Relaxed structures: La2S3

Biaxial strain was applied to La2S3 in the (001) plane. Positive strain is tensile. The atoms and the rest of the lattice relaxed, so that the only stress is the imposed one.

La2S3 (Pnma), +0.5% biaxial strain in the (001) plane, relaxed in LDA (GPAW):
{"group": "Pnma", "cell": {"a": 7.463, "b": 4.113, "c": 15.442}, "sites": [["La", "4c", 0.143, 0.25, 0.7947], ["La", "4c", 0.2358, 0.75, 0.5438], ["S", "4c", 0.008, 0.25, 0.6104], ["S", "4c", 0.1288, 0.75, 0.9329], ["S", "4c", 0.1452, 0.25, 0.2205]]}

La2S3 (Pnma), +1% biaxial strain in the (001) plane, relaxed in LDA (GPAW):
{"group": "Pnma", "cell": {"a": 7.501, "b": 4.133, "c": 15.376}, "sites": [["La", "4c", 0.1425, 0.25, 0.7944], ["La", "4c", 0.2357, 0.75, 0.5436], ["S", "4c", 0.0085, 0.25, 0.6103], ["S", "4c", 0.1284, 0.75, 0.9331], ["S", "4c", 0.1457, 0.25, 0.2209]]}

La2S3 (Pnma), +1.5% biaxial strain in the (001) plane, relaxed in LDA (GPAW):
{"group": "Pnma", "cell": {"a": 7.538, "b": 4.154, "c": 15.313}, "sites": [["La", "4c", 0.142, 0.25, 0.794], ["La", "4c", 0.2355, 0.75, 0.5435], ["S", "4c", 0.009, 0.25, 0.6101], ["S", "4c", 0.1281, 0.75, 0.9333], ["S", "4c", 0.1462, 0.25, 0.2212]]}
